Relaxed structures: SiC

Films of SiC with (11-20) faces were cut to different thicknesses. Each has the bulk's composition, and bare surfaces. The in-plane lattice was held at the bulk's, and all atoms relaxed.

The (11-20) surface of SiC (P3m1), 4.6 Å film, relaxed in PBE (VASP):
18
Lattice="7.8688 0 0 0 5.368 0 0 0 16.0992" pbc="T T F"
C 3.457 4.513 6.49
C 7.498 2.609 6.642
C 6.123 2.762 6.612
Si 5.224 4.401 6.615
Si 2.77 0.792 6.712
Si 0.465 0.959 6.725
C 6.005 0.033 8.05
Si 5.331 1.804 8.05
C 3.499 1.889 8.05
Si 0.477 3.586 8.05
Si 2.84 3.653 8.05
C 7.496 5.276 8.05
Si 2.77 0.792 9.387
Si 0.465 0.959 9.375
C 7.498 2.609 9.458
C 6.123 2.762 9.487
Si 5.224 4.401 9.484
C 3.457 4.513 9.61

The (11-20) surface of SiC (P3m1), 6.2 Å film, relaxed in PBE (VASP):
24
Lattice="7.8688 0 0 0 5.368 0 0 0 17.6489" pbc="T T F"
Si 0.182 0.683 6.44
C 3.61 4.586 6.512
C 7.481 2.506 6.636
C 6.168 2.847 6.613
Si 5.449 4.615 6.559
Si 2.61 0.669 6.801
Si 2.856 3.649 7.925
C 3.425 1.848 7.999
Si 5.304 1.827 7.974
Si 0.459 3.575 7.987
C 6.04 0.079 8.178
C 7.564 5.323 8.166
C 7.564 2.639 9.483
C 6.04 2.763 9.471
C 3.425 4.532 9.65
Si 0.459 0.891 9.662
Si 2.856 0.965 9.724
Si 5.304 4.511 9.675
Si 2.61 3.353 10.848
C 6.168 0.163 11.036
C 7.481 5.19 11.013
C 3.61 1.902 11.137
Si 5.449 1.931 11.09
Si 0.182 3.367 11.209

The (11-20) surface of SiC (P3m1), 7.7 Å film, relaxed in PBE (VASP):
30
Lattice="7.8688 0 0 0 5.368 0 0 0 19.1985" pbc="T T F"
Si 0.204 0.7 6.394
C 3.579 4.566 6.487
Si 5.41 4.595 6.531
C 7.472 2.501 6.687
C 6.157 2.853 6.666
Si 2.613 0.67 6.768
C 3.437 1.846 8.01
Si 5.326 1.823 8.027
Si 0.453 3.576 8.02
Si 2.859 3.652 7.954
C 6.037 0.067 8.113
C 7.573 5.327 8.105
Si 0.431 0.871 9.599
Si 2.809 0.91 9.599
C 6.033 2.735 9.599
C 7.591 2.656 9.599
C 3.448 4.482 9.599
Si 5.318 4.513 9.599
C 6.037 0.067 11.086
C 7.573 5.327 11.093
C 3.437 1.846 11.188
Si 5.326 1.823 11.172
Si 0.453 3.576 11.179
Si 2.859 3.652 11.244
Si 2.613 0.67 12.431
C 7.472 2.501 12.511
C 6.157 2.853 12.533
C 3.579 4.566 12.712
Si 5.41 4.595 12.667
Si 0.204 0.7 12.804

The (11-20) surface of SiC (P3m1), 9.3 Å film, relaxed in PBE (VASP):
36
Lattice="7.8688 0 0 0 5.368 0 0 0 20.7481" pbc="T T F"
Si 0.18 0.685 6.432
C 3.596 4.567 6.497
Si 5.433 4.606 6.559
C 7.476 2.497 6.679
C 6.16 2.853 6.66
Si 2.607 0.656 6.763
Si 2.859 3.645 7.94
C 3.419 1.836 7.996
Si 5.313 1.821 8.005
Si 0.452 3.576 8
C 7.569 5.319 8.147
C 6.029 0.073 8.157
Si 0.425 0.876 9.624
Si 2.806 0.909 9.608
C 6.022 2.731 9.562
C 7.593 2.661 9.563
C 3.452 4.488 9.602
Si 5.332 4.513 9.637
C 3.452 1.804 11.146
Si 5.332 1.829 11.111
Si 0.425 3.56 11.124
Si 2.806 3.593 11.14
C 6.022 0.047 11.186
C 7.593 5.345 11.185
C 7.569 2.635 12.601
C 6.029 2.757 12.592
Si 0.452 0.892 12.748
Si 5.313 4.505 12.744
Si 2.859 0.961 12.809
C 3.419 4.52 12.752
Si 2.607 3.34 13.985
C 6.16 0.169 14.088
C 7.476 5.181 14.069
Si 5.433 1.922 14.189
C 3.596 1.883 14.251
Si 0.18 3.369 14.316
